Relaxed structures: BaFeO3

In BaFeO3, one Fe atom in 7 was replaced by Ge, As or Cd. All runs used one cell of 35 atoms, in which the atoms and the lattice relaxed.

Ge substituting for Fe in BaFeO3 (Pm-3m), 1 in 7, spin-polarized, relaxed in r2SCAN:
{"group": "R-3", "cell": {"a": 14.798, "c": 6.861}, "sites": [["Ba", "3a", 0, 0, 0], ["Ba", "18f", 0.0482, 0.2389, 0.6686], ["Fe", "18f", 0.0483, 0.2381, 0.169], ["Ge", "3b", 0, 0, 0.5], ["O", "9e", 0, 0.5, 0], ["O", "18f", 0.0161, 0.6116, 0.3145], ["O", "18f", 0.0264, 0.1192, 0.3365], ["O", "18f", 0.061, 0.8495, 0.9854]]}

Ge substituting for Fe in BaFeO3 (Pm-3m), 1 in 7, spin-polarized, relaxed in PBEsol:
{"group": "R-3", "cell": {"a": 14.587, "c": 6.754}, "sites": [["Ba", "3a", 0, 0, 0], ["Ba", "18f", 0.0477, 0.2385, 0.6672], ["Fe", "18f", 0.0481, 0.2386, 0.1648], ["Ge", "3b", 0, 0, 0.5], ["O", "9e", 0, 0.5, 0], ["O", "18f", 0.0201, 0.6156, 0.3249], ["O", "18f", 0.0245, 0.1192, 0.3343], ["O", "18f", 0.0676, 0.8541, 0.995]]}

As substituting for Fe in BaFeO3 (Pm-3m), 1 in 7, spin-polarized, relaxed in r2SCAN:
{"group": "R-3", "cell": {"a": 14.787, "c": 6.844}, "sites": [["As", "3b", 0, 0, 0.5], ["Ba", "3a", 0, 0, 0], ["Ba", "18f", 0.0475, 0.2379, 0.6662], ["Fe", "18f", 0.0485, 0.2386, 0.1668], ["O", "9e", 0, 0.5, 0], ["O", "18f", 0.0222, 0.1125, 0.342], ["O", "18f", 0.0294, 0.6234, 0.3441], ["O", "18f", 0.0748, 0.8602, 0.0052]]}

As substituting for Fe in BaFeO3 (Pm-3m), 1 in 7, spin-polarized, relaxed in PBEsol:
{"group": "R-3", "cell": {"a": 14.594, "c": 6.76}, "sites": [["As", "3b", 0, 0, 0.5], ["Ba", "3a", 0, 0, 0], ["Ba", "18f", 0.0477, 0.238, 0.6669], ["Fe", "18f", 0.0486, 0.2406, 0.162], ["O", "9e", 0, 0.5, 0], ["O", "18f", 0.0224, 0.6174, 0.3297], ["O", "18f", 0.0236, 0.1152, 0.3395], ["O", "18f", 0.068, 0.8545, 0.9963]]}

Cd substituting for Fe in BaFeO3 (Pm-3m), 1 in 7, spin-polarized, relaxed in r2SCAN:
{"group": "R-3", "cell": {"a": 14.991, "c": 6.931}, "sites": [["Ba", "3a", 0, 0, 0], ["Ba", "18f", 0.0481, 0.2393, 0.6687], ["Cd", "3b", 0, 0, 0.5], ["Fe", "18f", 0.056, 0.2433, 0.1637], ["O", "9e", 0, 0.5, 0], ["O", "18f", 0.0148, 0.6155, 0.3206], ["O", "18f", 0.0225, 0.1327, 0.3132], ["O", "18f", 0.0808, 0.8624, 0.0077]]}

Cd substituting for Fe in BaFeO3 (Pm-3m), 1 in 7, spin-polarized, relaxed in PBEsol:
{"group": "R-3", "cell": {"a": 14.822, "c": 6.852}, "sites": [["Ba", "3a", 0, 0, 0], ["Ba", "18f", 0.048, 0.239, 0.6691], ["Cd", "3b", 0, 0, 0.5], ["Fe", "18f", 0.0544, 0.2438, 0.1645], ["O", "9e", 0, 0.5, 0], ["O", "18f", 0.0176, 0.6182, 0.3264], ["O", "18f", 0.0219, 0.1321, 0.313], ["O", "18f", 0.0814, 0.8622, 0.007]]}
